Relaxed structures: Ge3SiC2

In Ge3SiC2 at 5 GPa, every Ge atom was replaced by Sn or Pb. Each began in the structure of Ge3SiC2, and the atoms and the lattice relaxed at 5 GPa within its symmetry.

Ge3SiC2 (P1), at 5 GPa, relaxed in r2SCAN (VASP):
6
Lattice="0.0001 -3.3905 0.0001 -2.1229 0 4.4456 -3.5748 1.6955 -4.38" pbc="T T T"
Ge -3.655 -1.695 -4.104
C -4.016 0 -3.002
C -3.241 0 -1.682
Ge -3.53 -1.695 -0.574
Si -2.337 -1.696 1.441
Ge -3.358 0 2.627

Ge3SiC2 (P1), at 5 GPa, relaxed in PBEsol (GPAW):
6
Lattice="0.0004 -3.3652 0 -2.1396 0.0002 4.4647 -3.5739 1.6831 -4.3849" pbc="T T T"
Ge -3.651 -1.682 -4.097
C -4.01 0.001 -2.994
C -3.254 0 -1.686
Ge -3.544 -1.682 -0.576
Si -2.332 -1.682 1.436
Ge -3.387 0 2.656

Sn3SiC2 (P1), at 5 GPa, relaxed in r2SCAN (VASP):
6
Lattice="-0.0004 -3.6852 0.0004 -2.3837 -0.0009 4.9404 -3.7776 1.8427 -4.7559" pbc="T T T"
Sn -3.923 -1.843 -4.356
C -4.337 -0.001 -3.116
C -3.522 0 -1.85
Sn -3.75 -1.842 -0.572
Si -2.442 -1.844 1.616
Sn -3.692 -0.001 2.842

Sn3SiC2 (P1), at 5 GPa, relaxed in PBEsol (GPAW):
6
Lattice="-0.0011 -3.6151 0.0001 -2.4127 -0.0009 4.9545 -3.7473 1.8065 -4.7327" pbc="T T T"
Sn -3.887 -1.809 -4.329
C -4.308 -0.002 -3.084
C -3.511 -0.001 -1.827
Sn -3.758 -1.808 -0.556
Si -2.437 -1.808 1.615
Sn -3.728 -0.001 2.875
